Cu7Ga (Fm-3m)

This crystal was derived from Cu7Si (Fm-3m) by replacing Si by Ga.

r2SCAN: meta-GGA DFT, gave the structure
HSE06: hybrid DFT, relaxed for itself
PBEsol: plane-wave DFT, relaxed for itself

Computing times, on virtual CPUs of a shared AMD EPYC server
Method | k-points | One run
r2SCAN | 9×9×9 | 38 s on 1 CPU
PBEsol | 9×9×9 | 20 s on 1 CPU
r2SCAN+SOC | 9×9×9 | 88 s on 1 CPU
HSE06 | 7×7×7 | 44 s on 6 CPUs
HSE12s | 7×7×7 | 41 s on 6 CPUs
One run is the wall time to compute the 8-atom cell from scratch, at fixed geometry with those k-points, plus any analysis of its bands, orbitals and charges, which differs between methods.

The resistivity is only the part that phonons cause in a perfect, ordered crystal, by the Boltzmann equation with harmonic phonons and no thermal expansion. In tests, half of 74 compounds measured 1.1 to 2 times r2SCAN's value, or 1.2 to 2.1 times PBEsol's, in part from their defects. A quarter measured more, carbides often several times as much, and a few about a third less than was computed. HSE06 tends to make a metal's bands too wide and its moments too large, so a GGA is often nearer to measurement. The density of states is a broadened average over interpolated bands, and can be 20% or more from the value at the Fermi level itself. A review of the runs doubts the density of states, as the k-mesh, or the interpolation on it, may be too coarse.

{"space_group": "Fm-3m (No. 225)", "abc_angstrom": [7.228, 7.228, 7.228], "angles": [90, 90, 90], "sites": [["Ga", "4b", 0, 0, 0.5], ["Cu", "4a", 0, 0, 0], ["Cu", "24d", 0, 0.25, 0.25]]}

Property | r2SCAN | HSE06 | PBEsol
Formation energy (eV/atom) | −0.053 | −0.072 | −0.062
Volume per atom (Å³) | 11.80 | 12.29 | 11.67
Resistivity from phonons at 300 K (mean over directions), in μΩ cm | 3.67 | n/a | 3.64
Bulk modulus (GPa) | n/a | 128 | 160
Density of states at E_F (states/eV per atom) | 0.24 | 0.17 | 0.25

It has no band gap in r2SCAN, and the states at the Fermi level are mainly Cu d, Cu s and Ga p. It has none in HSE06 or HSE12s either. The tight-binding model GFN1-xTB disagrees on the volume per atom, giving 14.45 Å³.

At 0 K, r2SCAN finds no imaginary vibration in a supercell of 64 atoms.